Computed properties of BaPtIn (P-6m2)

BaPtIn was derived from BaPtSb (P-6m2) by replacing Sb by In.

We optimised the atoms and lattice with plane-wave PBEsol in VASP, keeping the symmetry. For comparison we relaxed it with the machine-learned potential PET-MAD-S 1.6.

Computing times, on virtual CPUs of a shared server
Method | k-points | One run
PBEsol (VASP) | 9×9×8 | 54 s on 1 CPU
LAK (VASP) | 9×9×8 | 5.7 min on 1 CPU
PET-MAD-S 1.6 | n/a | under 1 s on 1 CPU
One run is the wall time to compute the 3-atom cell from scratch, at fixed geometry with those k-points, plus any analysis of its bands, orbitals and charges, which differs between methods.

The density of states is a broadened average over interpolated bands, and can be 20% or more from the value at the Fermi level itself. The Fermi velocity is from interpolated bands, which at times puts it 10 to 20% too low.

Hexagonal, P-6m2 (No. 187), with a = 4.648 Å, c = 4.622 Å
In 1f (2/3, 1/3, 1/2)
Ba 1a (0, 0, 0)
Pt 1d (1/3, 2/3, 1/2)

At 0 K, PBEsol finds no imaginary vibration at the zone centre.

Property | PBEsol | PET-MAD-S 1.6
Formation energy (eV/atom) | −0.583 | −0.789
Volume per atom (Å³) | 28.82 | 29.91
Bulk modulus (GPa) | n/a | 52
Density of states at E_F (states/eV per atom) | 0.73 | n/a
Highest phonon at Γ (cm⁻¹) | 162 | 158
Mean Fermi velocity (10⁵ m/s) | 4.5 | n/a

It has no band gap in PBEsol.